Relaxed structures from a DFT study of Er on C's site in C (Fd-3m)

They can include metastable forms and reference structures, such as a clean host or a free molecule. Learned potentials proposed many of the starting structures, and made any amorphous part.

A periodic cell (C127Er, charge -1), relaxed in r2SCAN:
128
Lattice="7.1195 -7.1195 0 7.1195 0 7.1195 0 -7.1195 7.1195" pbc="T T T"
C 4.86 -3.968 1.326
C 3.144 -2.25 1.323
C 1.563 -0.648 1.534
C 6.422 -5.515 1.608
C 3.989 -4.89 2.228
C 2.227 -3.123 2.224
C 7.603 -8.487 2.255
C 5.738 -6.636 2.275
C 6.683 -7.556 3.117
C 8.454 -5.788 3.116
C 3.112 -4.006 3.111
C 6.686 -3.969 3.149
C 1.329 -2.249 3.136
C 4.897 -2.222 3.109
C 3.143 -0.435 3.138
C 4.86 -5.793 3.15
C 7.568 -10.234 4.002
C 5.789 -8.452 4.002
C 9.347 -8.456 4.01
C 4.002 -6.672 4.005
C 7.566 -6.673 4.007
C 2.228 -4.893 3.993
C 5.78 -4.89 4.018
C 4.004 -3.115 4.002
C 6.678 -9.345 4.893
C 4.899 -7.565 4.893
C 8.457 -7.565 4.896
C 3.147 -5.795 4.865
C 6.676 -5.784 4.898
C 10.237 -5.786 4.893
C 1.33 -3.978 4.866
C 4.898 -4.008 4.896
C 8.457 -4.006 4.893
C 6.685 -2.262 4.856
C 3.112 -2.224 4.893
C 4.86 -0.439 4.856
C 7.609 -11.979 5.747
C 2.271 -6.645 5.745
C 5.789 -10.236 5.786
C 9.348 -10.225 5.78
C 4.009 -8.454 5.784
C 7.565 -8.454 5.784
C 11.108 -8.46 5.777
C 5.787 -6.675 5.784
C 9.343 -6.675 5.784
C 4.016 -4.893 5.78
C 7.566 -4.896 5.784
C 5.78 -3.131 5.777
C 6.42 -0.723 6.402
C 1.583 -5.569 6.458
C 6.685 -11.12 6.682
C 4.899 -9.345 6.673
C 8.457 -9.341 6.673
C 3.126 -7.563 6.674
C 6.677 -7.565 6.673
C 10.231 -7.566 6.671
C 4.902 -5.785 6.673
C 8.457 -5.785 6.673
C 12.013 -5.795 6.682
C 3.147 -3.977 6.682
C 6.677 -4.01 6.671
C 10.237 -4.006 6.674
C 4.86 -2.263 6.68
C 8.454 -2.228 6.675
Er 7.456 -13.777 7.55
C 9.39 -11.977 7.533
C 12.857 -8.506 7.524
C 5.738 -11.965 7.604
C 4.001 -10.231 7.566
C 7.566 -10.231 7.565
C 11.122 -10.237 7.559
C 2.265 -8.489 7.59
C 5.787 -8.454 7.562
C 9.343 -8.454 7.563
C 4.012 -6.675 7.562
C 7.566 -6.675 7.562
C 11.119 -6.676 7.563
C 5.788 -4.896 7.562
C 9.343 -4.896 7.562
C 7.566 -3.119 7.56
C 8.454 -11.122 8.449
C 12.013 -7.557 8.444
C 6.683 -2.23 8.444
C 6.676 -9.34 8.454
C 10.237 -9.345 8.451
C 4.901 -7.565 8.452
C 8.457 -7.565 8.452
C 3.126 -5.787 8.45
C 6.678 -5.785 8.452
C 10.231 -5.784 8.454
C 4.899 -4.005 8.452
C 8.457 -4.008 8.452
C 11.129 -12.016 9.341
C 5.78 -10.22 9.347
C 9.345 -10.234 9.341
C 12.908 -10.234 9.339
C 4.014 -8.456 9.344
C 7.566 -8.454 9.341
C 11.126 -8.453 9.34
C 5.787 -6.675 9.341
C 9.344 -6.676 9.341
C 7.565 -4.896 9.341
C 9.385 -13.823 9.376
C 7.537 -11.967 9.391
C 10.238 -11.126 10.231
C 8.457 -9.345 10.232
C 12.02 -9.343 10.23
C 6.676 -7.567 10.227
C 10.237 -7.564 10.232
C 4.899 -5.786 10.232
C 8.458 -5.785 10.228
C 6.678 -4.005 10.232
C 11.121 -13.798 11.118
C 9.344 -12.016 11.123
C 12.909 -12.018 11.124
C 7.561 -10.235 11.122
C 11.127 -10.235 11.123
C 5.78 -8.46 11.107
C 9.344 -8.454 11.122
C 7.566 -6.678 11.118
C 12.02 -11.128 12.015
C 10.237 -9.344 12.013
C 8.454 -7.562 12.01
C 6.686 -5.795 12.008
C 12.858 -13.837 12.852
C 11.127 -12.017 12.905
C 9.344 -10.236 12.903
C 7.537 -8.504 12.854

A periodic cell (C127Er, charge +1), relaxed in r2SCAN:
128
Lattice="7.1195 -7.1195 0 7.1195 0 7.1195 0 -7.1195 7.1195" pbc="T T T"
C 3.161 -2.262 1.33
C 4.839 -3.946 1.35
C 1.608 -0.718 1.489
C 6.29 -5.442 1.663
C 7.589 -8.482 2.225
C 3.971 -4.877 2.241
C 2.232 -3.124 2.226
C 5.702 -6.637 2.289
C 6.679 -7.545 3.115
C 8.437 -5.791 3.123
C 3.107 -3.997 3.124
C 1.35 -2.242 3.138
C 4.898 -2.207 3.129
C 3.15 -0.448 3.148
C 4.839 -5.768 3.172
C 6.654 -3.943 3.176
C 7.565 -10.234 4.005
C 5.79 -8.456 3.997
C 9.352 -8.453 4.019
C 4.003 -6.678 4.008
C 7.561 -6.672 4.014
C 2.231 -4.894 3.998
C 5.769 -4.877 4.04
C 4.004 -3.106 4.014
C 6.683 -9.344 4.892
C 4.907 -7.566 4.89
C 8.458 -7.563 4.9
C 3.157 -5.792 4.86
C 6.674 -5.779 4.905
C 10.235 -5.787 4.893
C 1.346 -3.983 4.879
C 4.897 -3.992 4.913
C 8.457 -4.008 4.892
C 3.12 -2.217 4.904
C 6.687 -2.233 4.886
C 4.885 -0.434 4.889
C 2.293 -6.684 5.718
C 7.586 -12.014 5.76
C 5.79 -10.239 5.781
C 9.35 -10.222 5.787
C 4.023 -8.464 5.773
C 7.566 -8.452 5.786
C 11.123 -8.449 5.79
C 5.79 -6.675 5.786
C 9.344 -6.672 5.787
C 4.02 -4.89 5.783
C 7.567 -4.894 5.787
C 5.788 -3.11 5.792
C 1.584 -5.641 6.421
C 6.577 -0.589 6.53
C 6.678 -11.121 6.69
C 4.907 -9.347 6.671
C 8.457 -9.338 6.675
C 3.15 -7.576 6.66
C 6.68 -7.563 6.675
C 10.232 -7.561 6.677
C 4.907 -5.784 6.673
C 8.456 -5.784 6.675
C 12.004 -5.782 6.683
C 3.146 -3.975 6.673
C 6.68 -4.005 6.675
C 10.237 -4.008 6.671
C 4.883 -2.231 6.685
C 8.469 -2.242 6.664
C 9.389 -11.996 7.524
C 2.297 -8.524 7.549
C 12.894 -8.469 7.546
C 5.702 -11.944 7.593
C 4.004 -10.23 7.558
C 7.56 -10.225 7.566
C 11.13 -10.228 7.564
C 5.79 -8.453 7.563
C 9.343 -8.452 7.566
C 4.023 -6.683 7.556
C 7.567 -6.673 7.565
C 11.115 -6.669 7.568
C 5.792 -4.895 7.564
C 9.343 -4.894 7.563
C 7.573 -3.12 7.559
Er 7.574 -13.58 7.82
C 8.437 -11.116 8.447
C 3.137 -5.799 8.44
C 6.684 -2.231 8.442
C 6.674 -9.333 8.459
C 10.235 -9.345 8.451
C 4.908 -7.566 8.455
C 8.456 -7.563 8.455
C 12.004 -7.553 8.454
C 6.68 -5.784 8.454
C 10.226 -5.78 8.458
C 4.902 -4.005 8.451
C 8.459 -4.007 8.454
C 11.131 -12.018 9.34
C 9.343 -10.239 9.341
C 12.91 -10.235 9.34
C 7.567 -8.451 9.345
C 11.123 -8.455 9.342
C 5.792 -6.674 9.344
C 9.343 -6.675 9.344
C 7.568 -4.895 9.343
C 9.396 -13.836 9.365
C 7.504 -11.94 9.415
C 5.769 -10.198 9.362
C 4.023 -8.457 9.35
C 10.236 -11.131 10.226
C 8.457 -9.346 10.231
C 12.021 -9.346 10.227
C 6.681 -7.563 10.234
C 10.237 -7.567 10.23
C 4.902 -5.787 10.233
C 8.458 -5.784 10.232
C 6.681 -4.006 10.232
C 11.132 -13.794 11.131
C 9.343 -12.016 11.118
C 12.91 -12.017 11.122
C 7.564 -10.22 11.138
C 11.129 -10.239 11.117
C 9.35 -8.462 11.114
C 5.789 -8.446 11.13
C 7.572 -6.678 11.12
C 12.021 -11.129 12.011
C 10.243 -9.351 12.005
C 8.469 -7.573 11.997
C 6.683 -5.795 12.008
C 12.895 -13.81 12.889
C 11.123 -12.015 12.901
C 9.351 -10.245 12.895
C 7.569 -8.479 12.879

A periodic cell (C127Er, charge +1, atomic moments summing to 1.9 μB), relaxed in r2SCAN:
128
Lattice="7.1195 -7.1195 0 7.1195 0 7.1195 0 -7.1195 7.1195" pbc="T T T"
C 4.847 -3.96 1.332
C 3.156 -2.268 1.334
C 6.354 -5.503 1.591
C 1.616 -0.759 1.574
C 3.981 -4.889 2.228
C 2.229 -3.135 2.228
C 7.581 -8.51 2.256
C 5.719 -6.65 2.267
C 6.677 -7.558 3.116
C 8.44 -5.797 3.119
C 3.113 -4.007 3.114
C 1.338 -2.263 3.148
C 4.9 -2.22 3.121
C 4.852 -5.785 3.153
C 6.666 -3.962 3.156
C 3.155 -0.457 3.152
C 7.556 -10.237 4.003
C 5.78 -8.456 3.998
C 9.349 -8.463 4.021
C 3.997 -6.679 4.005
C 7.559 -6.678 4.01
C 2.226 -4.892 3.987
C 5.774 -4.888 4.022
C 4.005 -3.114 4.007
C 6.672 -9.344 4.892
C 4.895 -7.566 4.891
C 8.454 -7.568 4.898
C 3.148 -5.785 4.859
C 6.671 -5.785 4.899
C 10.23 -5.789 4.891
C 1.336 -3.972 4.859
C 4.899 -4.001 4.899
C 8.45 -4.009 4.89
C 3.12 -2.221 4.899
C 6.681 -2.242 4.879
C 4.881 -0.439 4.882
C 7.568 -11.979 5.734
C 2.263 -6.674 5.734
C 5.778 -10.234 5.779
C 9.347 -10.218 5.778
C 4.007 -8.46 5.777
C 7.56 -8.454 5.783
C 11.12 -8.453 5.786
C 5.785 -6.678 5.783
C 9.34 -6.676 5.784
C 4.021 -4.89 5.777
C 7.562 -4.898 5.784
C 5.784 -3.118 5.786
C 1.608 -5.528 6.367
C 6.546 -0.593 6.529
C 6.67 -11.113 6.679
C 4.894 -9.345 6.672
C 8.453 -9.338 6.671
C 3.13 -7.57 6.674
C 6.674 -7.566 6.672
C 10.23 -7.565 6.673
C 4.902 -5.787 6.671
C 8.452 -5.788 6.672
C 12.001 -5.785 6.675
C 3.151 -3.97 6.665
C 6.675 -4.01 6.672
C 10.23 -4.009 6.67
C 4.879 -2.241 6.68
C 8.455 -2.242 6.67
C 9.388 -11.974 7.533
C 12.881 -8.478 7.545
C 5.708 -11.956 7.58
C 3.998 -10.234 7.558
C 7.556 -10.225 7.56
C 11.127 -10.229 7.563
C 2.277 -8.523 7.568
C 5.784 -8.455 7.56
C 9.34 -8.453 7.563
C 4.016 -6.682 7.559
C 7.562 -6.677 7.561
C 11.114 -6.674 7.563
C 5.786 -4.898 7.562
C 9.339 -4.899 7.56
C 7.564 -3.125 7.561
Er 7.687 -13.65 7.745
C 8.437 -11.113 8.443
C 12.003 -7.562 8.449
C 3.129 -5.802 8.442
C 4.895 -4.009 8.449
C 6.676 -2.239 8.446
C 6.67 -9.338 8.455
C 10.231 -9.345 8.45
C 4.902 -7.57 8.454
C 8.452 -7.566 8.451
C 6.674 -5.788 8.451
C 10.226 -5.785 8.453
C 8.454 -4.014 8.452
C 11.123 -12.019 9.341
C 9.339 -10.236 9.341
C 12.901 -10.24 9.34
C 4.022 -8.465 9.349
C 7.562 -8.454 9.341
C 11.118 -8.456 9.34
C 5.785 -6.677 9.341
C 9.339 -6.677 9.34
C 7.561 -4.899 9.34
C 9.393 -13.839 9.386
C 7.512 -11.961 9.393
C 5.773 -10.215 9.35
C 10.229 -11.131 10.227
C 8.45 -9.346 10.231
C 12.012 -9.347 10.227
C 6.674 -7.566 10.23
C 10.23 -7.568 10.23
C 4.895 -5.791 10.231
C 8.453 -5.787 10.226
C 6.671 -4.01 10.229
C 11.129 -13.797 11.131
C 9.338 -12.019 11.118
C 12.899 -12.017 11.118
C 7.557 -10.227 11.131
C 11.12 -10.238 11.118
C 5.785 -8.453 11.123
C 9.341 -8.459 11.117
C 7.562 -6.677 11.115
C 12.011 -11.129 12.01
C 10.232 -9.349 12.008
C 8.45 -7.569 12
C 6.673 -5.792 12.001
C 12.882 -13.812 12.884
C 11.116 -12.017 12.899
C 9.341 -10.244 12.897
C 7.55 -8.483 12.879

A periodic cell (C127Er, charge +3, atomic moments summing to 1.8 μB), relaxed in r2SCAN:
128
Lattice="7.1195 -7.1195 0 7.1195 0 7.1195 0 -7.1195 7.1195" pbc="T T T"
C 3.136 -2.247 1.339
C 4.852 -3.958 1.357
C 1.561 -0.634 1.52
C 6.458 -5.433 1.683
C 7.575 -8.472 2.24
C 3.983 -4.883 2.234
C 2.223 -3.122 2.223
C 5.759 -6.628 2.289
C 6.688 -7.547 3.132
C 8.46 -5.774 3.139
C 3.105 -4.002 3.115
C 1.342 -2.247 3.135
C 4.884 -2.22 3.106
C 3.135 -0.451 3.134
C 4.853 -5.76 3.159
C 6.658 -3.948 3.169
C 7.56 -10.234 4.002
C 5.788 -8.453 4.006
C 9.343 -8.455 4.009
C 4 -6.68 4.01
C 7.571 -6.667 4.019
C 2.223 -4.895 3.996
C 5.775 -4.883 4.032
C 3.998 -3.115 4.002
C 6.658 -2.283 4.835
C 4.852 -0.471 4.845
C 6.682 -9.341 4.896
C 4.902 -7.563 4.896
C 8.459 -7.563 4.9
C 3.135 -5.779 4.871
C 6.676 -5.782 4.905
C 10.244 -5.787 4.899
C 1.341 -3.983 4.87
C 4.884 -4.011 4.898
C 8.464 -4.01 4.897
C 3.105 -2.228 4.889
C 7.575 -11.997 5.765
C 5.788 -10.231 5.784
C 9.343 -10.228 5.782
C 4.014 -8.457 5.78
C 7.567 -8.451 5.786
C 11.102 -8.467 5.77
C 2.25 -6.686 5.764
C 5.788 -6.675 5.787
C 9.348 -6.673 5.786
C 4.008 -4.898 5.785
C 7.57 -4.899 5.786
C 5.775 -3.145 5.771
C 6.455 -0.799 6.319
C 1.562 -5.595 6.485
C 4.852 -2.273 6.647
C 6.687 -11.104 6.69
C 4.902 -9.341 6.675
C 8.459 -9.337 6.674
C 3.134 -7.565 6.673
C 6.68 -7.562 6.675
C 10.232 -7.567 6.67
C 4.901 -5.786 6.674
C 8.459 -5.787 6.674
C 12.018 -5.802 6.69
C 3.136 -3.983 6.667
C 6.676 -4.017 6.669
C 10.244 -4.011 6.675
C 8.46 -2.252 6.661
C 12.877 -8.523 7.514
Er 7.235 -13.788 7.567
C 9.371 -11.994 7.573
C 5.758 -11.947 7.61
C 4 -10.227 7.558
C 7.571 -10.218 7.57
C 11.12 -10.242 7.567
C 2.251 -8.475 7.552
C 5.788 -8.45 7.562
C 9.348 -8.451 7.563
C 4.015 -6.675 7.562
C 7.568 -6.675 7.562
C 11.12 -6.675 7.562
C 5.788 -4.899 7.562
C 9.348 -4.898 7.561
C 7.571 -3.131 7.554
C 10.244 -9.338 8.45
C 12.018 -7.547 8.434
C 6.68 -5.787 8.45
C 4.902 -4.009 8.45
C 8.459 -4.013 8.45
C 6.687 -2.245 8.434
C 8.46 -11.097 8.463
C 6.676 -9.332 8.456
C 4.901 -7.564 8.451
C 8.459 -7.563 8.45
C 3.134 -5.785 8.452
C 10.232 -5.783 8.454
C 11.133 -12.012 9.344
C 9.36 -10.223 9.346
C 12.908 -10.238 9.34
C 4.008 -8.452 9.339
C 7.57 -8.451 9.338
C 11.14 -8.453 9.34
C 5.788 -6.675 9.337
C 9.348 -6.676 9.339
C 7.567 -4.899 9.338
C 9.37 -13.783 9.361
C 7.584 -11.93 9.427
C 5.775 -10.205 9.353
C 10.247 -11.122 10.234
C 8.463 -9.34 10.227
C 12.028 -9.342 10.23
C 6.676 -7.568 10.219
C 10.244 -7.562 10.226
C 4.902 -5.787 10.228
C 8.459 -5.787 10.224
C 6.682 -4.008 10.228
C 11.12 -13.789 11.114
C 9.36 -12.01 11.133
C 12.908 -12.016 11.119
C 7.582 -10.235 11.122
C 11.135 -10.234 11.122
C 5.775 -8.466 11.092
C 9.36 -8.459 11.111
C 7.571 -6.683 11.106
C 12.028 -11.127 12.014
C 10.246 -9.347 12.01
C 8.459 -7.576 11.986
C 6.687 -5.803 11.992
C 12.877 -13.842 12.834
C 7.583 -8.54 12.817
C 11.14 -12.016 12.903
C 9.36 -10.245 12.898

A periodic cell (C127Er, atomic moments summing to 1 μB), relaxed in r2SCAN:
128
Lattice="7.1195 -7.1195 0 7.1195 0 7.1195 0 -7.1195 7.1195" pbc="T T T"
C 4.855 -3.96 1.338
C 3.137 -2.243 1.322
C 1.527 -0.587 1.472
C 6.422 -5.453 1.667
C 7.602 -8.472 2.24
C 3.985 -4.885 2.232
C 2.226 -3.118 2.222
C 5.743 -6.631 2.288
C 6.688 -7.552 3.12
C 8.463 -5.782 3.123
C 3.107 -4.003 3.114
C 1.332 -2.241 3.128
C 4.891 -2.22 3.107
C 3.136 -0.435 3.129
C 4.857 -5.78 3.157
C 6.682 -3.958 3.159
C 7.571 -10.234 4.002
C 5.792 -8.451 4.002
C 9.345 -8.454 4.005
C 4.002 -6.673 4.01
C 7.571 -6.669 4.009
C 2.226 -4.896 3.999
C 5.779 -4.886 4.025
C 4.001 -3.115 4.002
C 6.682 -2.273 4.845
C 4.855 -0.452 4.847
C 6.683 -9.344 4.893
C 4.902 -7.564 4.893
C 8.459 -7.564 4.895
C 3.138 -5.796 4.874
C 6.679 -5.782 4.9
C 10.242 -5.787 4.894
C 1.333 -3.989 4.876
C 4.892 -4.011 4.898
C 8.464 -4.007 4.894
C 3.107 -2.227 4.89
C 7.605 -11.995 5.764
C 5.792 -10.235 5.786
C 9.346 -10.231 5.783
C 4.015 -8.455 5.783
C 7.568 -8.453 5.784
C 11.104 -8.465 5.772
C 2.265 -6.659 5.759
C 5.79 -6.675 5.785
C 9.346 -6.674 5.783
C 4.01 -4.897 5.784
C 7.57 -4.897 5.784
C 5.779 -3.139 5.773
C 6.418 -0.784 6.339
C 1.541 -5.635 6.528
C 6.689 -11.116 6.686
C 4.902 -9.344 6.673
C 8.46 -9.341 6.673
C 3.131 -7.566 6.671
C 6.68 -7.564 6.673
C 10.231 -7.568 6.67
C 4.902 -5.786 6.674
C 8.46 -5.786 6.673
C 12.014 -5.797 6.684
C 3.139 -3.985 6.683
C 6.679 -4.013 6.67
C 10.242 -4.007 6.674
C 4.855 -2.271 6.667
C 8.464 -2.236 6.669
C 9.386 -11.988 7.547
C 12.861 -8.521 7.519
Er 7.257 -13.778 7.552
C 5.741 -11.949 7.608
C 4.001 -10.227 7.565
C 7.571 -10.227 7.569
C 11.121 -10.242 7.56
C 2.263 -8.479 7.577
C 5.789 -8.452 7.562
C 9.346 -8.454 7.563
C 4.013 -6.675 7.562
C 7.568 -6.675 7.562
C 11.118 -6.675 7.562
C 5.79 -4.898 7.562
C 9.346 -4.896 7.562
C 7.571 -3.122 7.556
C 12.015 -7.553 8.44
C 6.688 -2.233 8.44
C 8.464 -11.113 8.455
C 6.679 -9.337 8.455
C 10.243 -9.342 8.451
C 4.902 -7.564 8.451
C 8.46 -7.564 8.452
C 3.131 -5.783 8.454
C 6.68 -5.786 8.452
C 10.232 -5.783 8.455
C 4.903 -4.006 8.452
C 8.459 -4.008 8.451
C 11.134 -12.015 9.342
C 9.354 -10.229 9.343
C 12.912 -10.235 9.339
C 4.009 -8.453 9.34
C 7.57 -8.453 9.341
C 11.133 -8.453 9.34
C 5.789 -6.675 9.34
C 9.346 -6.676 9.341
C 7.568 -4.897 9.341
C 9.381 -13.809 9.364
C 7.566 -11.946 9.411
C 5.779 -10.212 9.351
C 10.246 -11.124 10.233
C 8.464 -9.342 10.23
C 12.027 -9.342 10.229
C 6.678 -7.568 10.225
C 10.242 -7.563 10.23
C 4.902 -5.786 10.232
C 8.459 -5.786 10.229
C 6.683 -4.006 10.232
C 11.119 -13.796 11.113
C 9.354 -12.014 11.127
C 12.912 -12.018 11.123
C 7.572 -10.235 11.122
C 11.134 -10.235 11.122
C 5.778 -8.465 11.098
C 9.354 -8.456 11.118
C 7.571 -6.681 11.116
C 12.027 -11.128 12.015
C 10.245 -9.345 12.012
C 8.463 -7.568 12.002
C 6.689 -5.799 12.005
C 12.859 -13.841 12.835
C 7.565 -8.525 12.833
C 11.133 -12.017 12.904
C 9.354 -10.24 12.901

A periodic cell (C127Er, charge +2, atomic moments summing to 0.9 μB), relaxed in r2SCAN:
128
Lattice="7.1195 -7.1195 0 7.1195 0 7.1195 0 -7.1195 7.1195" pbc="T T T"
C 3.134 -2.246 1.331
C 4.853 -3.958 1.353
C 1.523 -0.603 1.483
C 6.455 -5.43 1.684
C 7.586 -8.473 2.239
C 3.983 -4.883 2.234
C 2.224 -3.121 2.222
C 5.759 -6.627 2.29
C 6.69 -7.55 3.128
C 8.465 -5.777 3.135
C 3.105 -4.002 3.116
C 1.339 -2.244 3.132
C 4.885 -2.219 3.107
C 3.132 -0.444 3.132
C 4.854 -5.764 3.158
C 6.663 -3.951 3.167
C 7.563 -10.235 4.003
C 5.79 -8.452 4.004
C 9.343 -8.454 4.007
C 4.001 -6.677 4.009
C 7.572 -6.667 4.016
C 2.223 -4.896 3.998
C 5.775 -4.883 4.031
C 3.997 -3.115 4.003
C 6.663 -2.278 4.84
C 4.854 -0.466 4.848
C 6.683 -9.342 4.895
C 4.902 -7.563 4.895
C 8.459 -7.563 4.899
C 3.132 -5.786 4.873
C 6.677 -5.782 4.903
C 10.245 -5.788 4.898
C 1.339 -3.986 4.873
C 4.885 -4.011 4.899
C 8.465 -4.009 4.896
C 3.105 -2.228 4.89
C 7.583 -11.996 5.766
C 5.789 -10.232 5.785
C 9.343 -10.229 5.783
C 4.014 -8.456 5.781
C 7.567 -8.451 5.786
C 11.103 -8.467 5.771
C 2.253 -6.676 5.763
C 5.788 -6.675 5.786
C 9.348 -6.674 5.785
C 4.006 -4.897 5.785
C 7.57 -4.898 5.785
C 5.775 -3.144 5.771
C 6.459 -0.797 6.324
C 1.53 -5.622 6.514
C 6.688 -11.107 6.688
C 4.902 -9.342 6.674
C 8.459 -9.338 6.674
C 3.131 -7.566 6.674
C 6.679 -7.563 6.674
C 10.232 -7.567 6.67
C 4.9 -5.786 6.674
C 8.46 -5.787 6.674
C 12.016 -5.8 6.689
C 3.133 -3.985 6.674
C 6.677 -4.016 6.669
C 10.245 -4.011 6.675
C 4.854 -2.271 6.652
C 8.467 -2.251 6.664
C 12.877 -8.523 7.516
Er 7.229 -13.797 7.554
C 9.374 -11.991 7.564
C 5.756 -11.946 7.609
C 4.002 -10.228 7.561
C 7.572 -10.22 7.571
C 11.121 -10.241 7.564
C 2.256 -8.479 7.563
C 5.788 -8.45 7.562
C 9.348 -8.452 7.563
C 4.012 -6.675 7.562
C 7.568 -6.675 7.562
C 11.119 -6.675 7.562
C 5.788 -4.899 7.562
C 9.348 -4.898 7.561
C 7.572 -3.13 7.554
C 10.245 -9.338 8.45
C 12.017 -7.548 8.435
C 6.689 -2.243 8.437
C 8.465 -11.099 8.461
C 6.677 -9.333 8.456
C 4.899 -7.564 8.451
C 8.46 -7.563 8.451
C 3.13 -5.786 8.452
C 6.679 -5.787 8.45
C 10.232 -5.782 8.455
C 4.902 -4.008 8.45
C 8.46 -4.012 8.451
C 11.133 -12.014 9.343
C 9.36 -10.223 9.345
C 12.909 -10.238 9.339
C 4.005 -8.452 9.339
C 7.57 -8.452 9.339
C 11.14 -8.453 9.34
C 5.788 -6.675 9.338
C 9.348 -6.676 9.339
C 7.567 -4.899 9.338
C 9.373 -13.796 9.362
C 7.587 -11.934 9.422
C 5.774 -10.205 9.353
C 10.247 -11.123 10.233
C 8.464 -9.34 10.228
C 12.029 -9.343 10.229
C 6.677 -7.568 10.221
C 10.245 -7.562 10.226
C 4.902 -5.787 10.229
C 8.459 -5.787 10.225
C 6.683 -4.008 10.229
C 11.121 -13.793 11.116
C 9.359 -12.012 11.132
C 12.909 -12.017 11.12
C 7.58 -10.234 11.122
C 11.135 -10.235 11.122
C 5.775 -8.466 11.094
C 9.36 -8.458 11.112
C 7.572 -6.683 11.108
C 12.028 -11.127 12.014
C 10.247 -9.346 12.01
C 8.465 -7.574 11.988
C 6.689 -5.8 11.995
C 12.878 -13.841 12.835
C 7.588 -8.535 12.823
C 11.139 -12.016 12.903
C 9.36 -10.246 12.898

A periodic cell (C127Er, charge +1), relaxed in r2SCAN:
128
Lattice="7.1195 -7.1195 0 7.1195 0 7.1195 0 -7.1195 7.1195" pbc="T T T"
C 4.849 -3.938 1.347
C 3.13 -2.222 1.321
C 1.5 -0.543 1.439
C 6.449 -5.402 1.693
C 7.598 -8.449 2.231
C 3.98 -4.864 2.233
C 2.222 -3.099 2.218
C 5.752 -6.607 2.293
C 6.69 -7.533 3.122
C 8.47 -5.762 3.127
C 3.1 -3.984 3.114
C 1.33 -2.22 3.122
C 4.882 -2.2 3.103
C 3.128 -0.419 3.122
C 4.852 -5.749 3.158
C 6.664 -3.934 3.163
C 7.569 -10.218 3.999
C 5.792 -8.434 4.001
C 9.341 -8.436 4
C 4 -6.657 4.008
C 7.572 -6.649 4.01
C 2.222 -4.88 3.999
C 5.774 -4.866 4.029
C 3.995 -3.098 4
C 6.663 -2.261 4.836
C 4.85 -0.446 4.84
C 6.684 -9.326 4.891
C 4.902 -7.546 4.891
C 8.459 -7.546 4.893
C 3.13 -5.777 4.876
C 6.678 -5.765 4.899
C 10.243 -5.77 4.893
C 1.33 -3.975 4.877
C 4.883 -3.995 4.897
C 8.466 -3.992 4.893
C 3.1 -2.212 4.886
C 7.599 -11.985 5.769
C 5.791 -10.216 5.783
C 9.342 -10.216 5.781
C 11.1 -8.451 5.766
C 4.015 -8.438 5.779
C 7.567 -8.435 5.782
C 5.788 -6.657 5.783
C 9.346 -6.657 5.781
C 2.258 -6.648 5.764
C 4.004 -4.882 5.784
C 7.57 -4.88 5.782
C 5.773 -3.128 5.768
C 6.448 -0.795 6.308
C 1.508 -5.65 6.559
C 6.689 -11.094 6.685
C 4.902 -9.326 6.671
C 8.459 -9.323 6.671
C 3.13 -7.55 6.668
C 10.23 -7.551 6.666
C 6.679 -7.546 6.67
C 4.899 -5.77 6.671
C 8.46 -5.769 6.671
C 12.01 -5.782 6.684
C 3.132 -3.972 6.679
C 6.678 -3.998 6.667
C 10.244 -3.992 6.672
C 4.851 -2.257 6.651
C 8.471 -2.228 6.664
C 12.87 -8.513 7.511
Er 7.145 -13.77 7.551
C 9.38 -11.977 7.55
C 5.748 -11.921 7.61
C 3.999 -10.208 7.56
C 7.572 -10.206 7.568
C 11.12 -10.225 7.559
C 2.258 -8.457 7.568
C 5.788 -8.433 7.559
C 9.346 -8.436 7.56
C 4.011 -6.658 7.559
C 7.567 -6.657 7.559
C 11.115 -6.658 7.559
C 5.788 -4.882 7.559
C 9.346 -4.879 7.559
C 7.572 -3.109 7.551
C 10.244 -9.323 8.446
C 4.899 -7.546 8.448
C 8.459 -7.546 8.448
C 12.013 -7.534 8.435
C 6.679 -5.769 8.448
C 4.902 -3.99 8.448
C 8.459 -3.992 8.448
C 6.69 -2.222 8.436
C 8.471 -11.087 8.455
C 6.677 -9.317 8.452
C 3.13 -5.765 8.451
C 10.23 -5.764 8.453
C 11.133 -11.997 9.339
C 9.359 -10.208 9.341
C 12.911 -10.219 9.336
C 4.003 -8.433 9.335
C 7.569 -8.435 9.337
C 11.135 -8.436 9.338
C 5.788 -6.658 9.335
C 9.346 -6.658 9.338
C 7.568 -4.881 9.337
C 9.375 -13.786 9.354
C 7.592 -11.918 9.418
C 5.772 -10.187 9.35
C 10.249 -11.106 10.23
C 8.466 -9.323 10.225
C 12.029 -9.325 10.226
C 6.677 -7.55 10.219
C 10.244 -7.545 10.225
C 4.902 -5.769 10.227
C 8.459 -5.769 10.226
C 6.684 -3.99 10.228
C 11.118 -13.777 11.11
C 9.358 -11.995 11.126
C 12.91 -12.001 11.118
C 7.58 -10.217 11.119
C 11.136 -10.217 11.119
C 5.773 -8.448 11.089
C 9.359 -8.44 11.112
C 7.572 -6.667 11.109
C 12.029 -11.11 12.012
C 10.249 -9.329 12.008
C 8.47 -7.553 11.991
C 6.69 -5.783 11.997
C 12.868 -13.829 12.823
C 7.591 -8.517 12.821
C 11.135 -11.999 12.9
C 9.359 -10.226 12.897
